Relaxed structures: WGe2

In WGe2, one Ge atom in 18 was replaced by Li, Mn or Cu. All runs used one cell of 27 atoms, in which the atoms and the lattice relaxed.

WGe2 (I4/mmm), relaxed in PBEsol:
{"group": "I4/mmm", "cell": {"a": 3.304, "c": 8.199}, "sites": [["Ge", "4e", 0, 0, 0.3371], ["W", "2a", 0, 0, 0]]}

Li substituting for Ge in WGe2 (I4/mmm), 1 in 18, relaxed in PBEsol:
{"group": "I4mm", "cell": {"a": 9.869, "c": 8.223}, "sites": [["Ge", "2a", 0, 0, 0.3063], ["Ge", "8c", 0.1607, 0.1607, 0.8327], ["Ge", "8c", 0.166, 0.166, 0.5012], ["Ge", "8d", 0, 0.3285, 0.0051], ["Ge", "8d", 0, 0.3347, 0.3319], ["Li", "2a", 0, 0, 0.9993], ["W", "2a", 0, 0, 0.6563], ["W", "8c", 0.1724, 0.1724, 0.1722], ["W", "8d", 0, 0.3352, 0.6664]]}

Mn substituting for Ge in WGe2 (I4/mmm), 1 in 18, spin-polarized, relaxed in PBEsol:
{"group": "I4mm", "cell": {"a": 9.893, "c": 8.21}, "sites": [["Ge", "2a", 0, 0, 0.3162], ["Ge", "8c", 0.161, 0.161, 0.8329], ["Ge", "8c", 0.1669, 0.1669, 0.5028], ["Ge", "8d", 0, 0.3312, 0.0039], ["Ge", "8d", 0, 0.3338, 0.3303], ["Mn", "2a", 0, 0, 0.0024], ["W", "2a", 0, 0, 0.6627], ["W", "8c", 0.169, 0.169, 0.1693], ["W", "8d", 0, 0.3342, 0.6656]]}

Cu substituting for Ge in WGe2 (I4/mmm), 1 in 18, relaxed in PBEsol:
{"group": "I4mm", "cell": {"a": 9.877, "c": 8.204}, "sites": [["Cu", "2a", 0, 0, 0.9991], ["Ge", "2a", 0, 0, 0.3084], ["Ge", "8c", 0.1597, 0.1597, 0.8347], ["Ge", "8c", 0.1663, 0.1663, 0.5018], ["Ge", "8d", 0, 0.3305, 0.0048], ["Ge", "8d", 0, 0.3341, 0.3308], ["W", "2a", 0, 0, 0.6584], ["W", "8c", 0.171, 0.171, 0.1696], ["W", "8d", 0, 0.3343, 0.6669]]}
